Relaxed structures: Cs2Ni3Se4

Films of Cs2Ni3Se4 with (110) faces were cut to different thicknesses. Each has the bulk's composition, and bare surfaces. Indices refer to the conventional cell of the ordered crystal (Fmmm). The in-plane lattice was held at the bulk's, and all atoms relaxed.

The (110) surface of Cs2Ni3Se4 (Fmmm), 5.4 Å film, relaxed in PBE (GPAW):
18
Lattice="6.1826 0 0 0 15.3593 0 0 0 17.5061" pbc="T T F"
Ni 2.266 0 6.026
Cs 5.355 4.241 6.877
Cs 5.355 11.119 6.877
Se 2.266 1.544 7.586
Se 2.266 13.816 7.586
Se 2.261 6.118 8.201
Se 2.261 9.241 8.201
Ni 0.73 0 8.537
Ni 3.803 0 8.537
Ni 0.706 7.68 8.969
Ni 3.816 7.68 8.969
Se 5.358 1.562 9.305
Se 5.358 13.798 9.305
Se 5.352 6.136 9.92
Se 5.352 9.223 9.92
Cs 2.264 3.439 10.63
Cs 2.264 11.92 10.63
Ni 5.353 7.68 11.48

The (110) surface of Cs2Ni3Se4 (Fmmm), 8.1 Å film, relaxed in PBE (GPAW):
27
Lattice="6.1826 0 0 0 15.3593 0 0 0 20.2058" pbc="T T F"
Se 3.05 6.168 6.689
Se 3.05 9.191 6.689
Cs 4.742 2.796 7.283
Cs 4.742 12.563 7.283
Ni 1.453 7.68 7.403
Ni 4.651 7.68 7.398
Ni 1.477 0 8.047
Se 6.14 6.138 8.318
Se 6.14 9.222 8.318
Se 1.485 1.74 9.366
Se 1.485 13.62 9.366
Ni 3.018 0 10.103
Ni 6.11 0 10.103
Cs 3.018 5.33 10.103
Ni 6.11 7.68 10.103
Cs 3.018 10.029 10.103
Se 4.552 1.74 10.84
Se 4.552 13.62 10.84
Se 6.079 6.138 11.888
Se 6.079 9.222 11.888
Ni 4.56 0 12.159
Ni 1.386 7.68 12.808
Ni 4.584 7.68 12.803
Cs 1.294 2.796 12.923
Cs 1.294 12.563 12.923
Se 2.986 6.168 13.517
Se 2.986 9.191 13.517

The (110) surface of Cs2Ni3Se4 (Fmmm), 10.8 Å film, relaxed in PBE (GPAW):
36
Lattice="6.1826 0 0 0 15.3593 0 0 0 22.9055" pbc="T T F"
Se 3.026 6.16 7.017
Se 3.026 9.199 7.017
Cs 4.711 2.894 7.168
Cs 4.711 12.465 7.168
Ni 1.531 0 7.6
Ni 1.412 7.68 7.702
Ni 4.65 7.68 7.685
Se 6.119 6.146 8.66
Se 6.119 9.214 8.66
Se 1.522 1.71 8.955
Se 1.522 13.649 8.955
Ni 3.086 0 9.717
Ni 6.116 0 9.712
Cs 3.025 5.324 10.423
Cs 3.025 10.035 10.423
Ni 6.092 7.68 10.463
Se 4.591 1.524 10.648
Se 4.591 13.835 10.648
Se 6.046 6.156 12.257
Se 6.046 9.204 12.257
Ni 4.545 0 12.443
Cs 1.43 2.355 12.483
Cs 1.43 13.004 12.483
Ni 1.369 7.68 13.188
Ni 4.521 7.68 13.194
Se 2.932 5.97 13.951
Se 2.932 9.39 13.951
Se 4.518 1.534 14.245
Se 4.518 13.825 14.245
Ni 3.043 0 15.204
Ni 5.987 0 15.22
Ni 2.924 7.68 15.305
Cs 5.926 4.785 15.737
Cs 5.926 10.574 15.737
Se 1.428 1.519 15.888
Se 1.428 13.84 15.888
